Relaxed structures: IrAl

One point defect at a time was put into IrAl: Al vacancy; Al-on-Ir antisite. The perfect cell has 64 atoms. Its lattice was held, and the atoms relaxed.

A neutral Al vacancy in IrAl (Pm-3m), 64-atom cell, relaxed in r2SCAN:
{"group": "Im-3m", "cell": {"a": 11.972}, "sites": [["Al", "6b", 0, 0, 0.5], ["Al", "8c", 0.25, 0.25, 0.25], ["Al", "12d", 0, 0.25, 0.5], ["Al", "12e", 0, 0, 0.2443], ["Al", "24h", 0, 0.2492, 0.2492], ["Ir", "16f", 0.1258, 0.1258, 0.1258], ["Ir", "48k", 0.1246, 0.3752, 0.3752]]}

A neutral Al vacancy in IrAl (Pm-3m), 64-atom cell, relaxed in PBEsol:
{"group": "Im-3m", "cell": {"a": 11.957}, "sites": [["Al", "6b", 0, 0, 0.5], ["Al", "8c", 0.25, 0.25, 0.25], ["Al", "12d", 0, 0.25, 0.5], ["Al", "12e", 0, 0, 0.2442], ["Al", "24h", 0, 0.2492, 0.2492], ["Ir", "16f", 0.1257, 0.1257, 0.1257], ["Ir", "48k", 0.1246, 0.3752, 0.3752]]}

A neutral Al-on-Ir antisite in IrAl (Pm-3m), 64-atom cell, relaxed in r2SCAN:
{"group": "Im-3m", "cell": {"a": 11.972}, "sites": [["Al", "2a", 0, 0, 0], ["Al", "16f", 0.1272, 0.1272, 0.1272], ["Al", "48k", 0.1245, 0.1245, 0.3749], ["Ir", "6b", 0, 0, 0.5], ["Ir", "8c", 0.25, 0.25, 0.25], ["Ir", "12d", 0, 0.25, 0.5], ["Ir", "12e", 0, 0, 0.2457], ["Ir", "24h", 0, 0.2506, 0.2506]]}

A neutral Al-on-Ir antisite in IrAl (Pm-3m), 64-atom cell, relaxed in PBEsol:
{"group": "Im-3m", "cell": {"a": 11.957}, "sites": [["Al", "2a", 0, 0, 0], ["Al", "16f", 0.1272, 0.1272, 0.1272], ["Al", "48k", 0.1245, 0.1245, 0.3749], ["Ir", "6b", 0, 0, 0.5], ["Ir", "8c", 0.25, 0.25, 0.25], ["Ir", "12d", 0, 0.25, 0.5], ["Ir", "12e", 0, 0, 0.2457], ["Ir", "24h", 0, 0.2506, 0.2506]]}
